Relaxed structures: Hf2Zr2CN3

Hydrostatic pressure was applied to Hf2Zr2CN3. The atoms and the lattice relaxed at each pressure.

Hf2Zr2CN3 (P3m1), at 1.5 GPa, relaxed in r2SCAN (VASP):
{"group": "P3m1", "cell": {"a": 3.178, "c": 10.955}, "sites": [["C", "1a", 0, 0, 0.5031], ["Hf", "1b", "1/3", "2/3", 0.8751], ["Hf", "1c", "2/3", "1/3", 0.6234], ["N", "1a", 0, 0, 0.2456], ["N", "1a", 0, 0, 0.7544], ["N", "1a", 0, 0, 0.9964], ["Zr", "1b", "1/3", "2/3", 0.3785], ["Zr", "1c", "2/3", "1/3", 0.1234]]}

Hf2Zr2CN3 (P3m1), at 1.5 GPa, relaxed in PBEsol (VASP):
{"group": "P3m1", "cell": {"a": 3.159, "c": 10.872}, "sites": [["C", "1a", 0, 0, 0.5027], ["Hf", "1b", "1/3", "2/3", 0.8749], ["Hf", "1c", "2/3", "1/3", 0.624], ["N", "1a", 0, 0, 0.2458], ["N", "1a", 0, 0, 0.7541], ["N", "1a", 0, 0, 0.9969], ["Zr", "1b", "1/3", "2/3", 0.3777], ["Zr", "1c", "2/3", "1/3", 0.1239]]}

Hf2Zr2CN3 (P3m1), at 3 GPa, relaxed in r2SCAN (VASP):
{"group": "P3m1", "cell": {"a": 3.172, "c": 10.935}, "sites": [["C", "1a", 0, 0, 0.5031], ["Hf", "1b", "1/3", "2/3", 0.8751], ["Hf", "1c", "2/3", "1/3", 0.6235], ["N", "1a", 0, 0, 0.2456], ["N", "1a", 0, 0, 0.7544], ["N", "1a", 0, 0, 0.9964], ["Zr", "1b", "1/3", "2/3", 0.3785], ["Zr", "1c", "2/3", "1/3", 0.1234]]}

Hf2Zr2CN3 (P3m1), at 3 GPa, relaxed in PBEsol (VASP):
{"group": "P3m1", "cell": {"a": 3.153, "c": 10.852}, "sites": [["C", "1a", 0, 0, 0.5027], ["Hf", "1b", "1/3", "2/3", 0.8748], ["Hf", "1c", "2/3", "1/3", 0.6241], ["N", "1a", 0, 0, 0.2458], ["N", "1a", 0, 0, 0.7541], ["N", "1a", 0, 0, 0.9969], ["Zr", "1b", "1/3", "2/3", 0.3777], ["Zr", "1c", "2/3", "1/3", 0.1239]]}

Hf2Zr2CN3 (P3m1), at 4.5 GPa, relaxed in r2SCAN (VASP):
{"group": "P3m1", "cell": {"a": 3.166, "c": 10.916}, "sites": [["C", "1a", 0, 0, 0.5031], ["Hf", "1b", "1/3", "2/3", 0.8751], ["Hf", "1c", "2/3", "1/3", 0.6236], ["N", "1a", 0, 0, 0.2457], ["N", "1a", 0, 0, 0.7543], ["N", "1a", 0, 0, 0.9964], ["Zr", "1b", "1/3", "2/3", 0.3784], ["Zr", "1c", "2/3", "1/3", 0.1234]]}

Hf2Zr2CN3 (P3m1), at 4.5 GPa, relaxed in PBEsol (VASP):
{"group": "P3m1", "cell": {"a": 3.147, "c": 10.834}, "sites": [["C", "1a", 0, 0, 0.5027], ["Hf", "1b", "1/3", "2/3", 0.8748], ["Hf", "1c", "2/3", "1/3", 0.6242], ["N", "1a", 0, 0, 0.2459], ["N", "1a", 0, 0, 0.7541], ["N", "1a", 0, 0, 0.9969], ["Zr", "1b", "1/3", "2/3", 0.3776], ["Zr", "1c", "2/3", "1/3", 0.1238]]}
